Crystal record: PtMo2ReS8 (P3m1)

This crystal was built from WMo2ReS8 (P3m1; itself made from MoS2 by substitution) by replacing W by Pt.

Method
PBE+D3(BJ): plane-wave DFT (GPAW), gave the structure
r2SCAN: meta-GGA DFT (VASP), at the PBE+D3(BJ) geometry

Computing times, on virtual CPUs of a shared server
Method | k-points | One run
PBE+D3(BJ) (GPAW) | 13×13×2 | 6.8 min on 8 CPUs
r2SCAN (VASP) | 13×13×2 | not given
One run is the wall time to compute the 12-atom cell from scratch, at fixed geometry with those k-points, plus any analysis of its bands, orbitals and charges, which differs between methods.

A machine-learned potential finds that this structure, once disturbed, distorts and gains at least 14 meV per atom. The density of states is a broadened average over interpolated bands, and can be 20% or more from the value at the Fermi level itself. The formation energy's elemental references include the S8 molecule. The spins were started parallel, and another order may lie lower.

Structure
Trigonal, P3m1 (No. 156), with a = 3.189 Å, c = 23.578 Å
S 1b (1/3, 2/3, 0.3068), 1a (0, 0, 0.1848), 1b (1/3, 2/3, 0.4385), 1a (0, 0, 0.0550), 1b (1/3, 2/3, 0.8126), 1a (0, 0, 0.6926), 1b (1/3, 2/3, 0.9470), 1a (0, 0, 0.5608)
Mo 1a (0, 0, 0.3726), 1b (1/3, 2/3, 0.6266)
Pt 1a (0, 0, 0.8815)
Re 1b (1/3, 2/3, 0.1212)

Properties
Method | Formation energy (eV/atom) | Spin moment per atom (μB) | Volume per atom (Å³) | Density of states within 0.4 eV of E_F (states/eV per atom)
PBE+D3(BJ) | −0.554 | 0.02 | 17.31 | 0.43
r2SCAN | n/a | 0.05 | n/a | 0.37

It has no band gap in PBE+D3(BJ), and the states at the Fermi level are mainly Re d, S p and Pt d.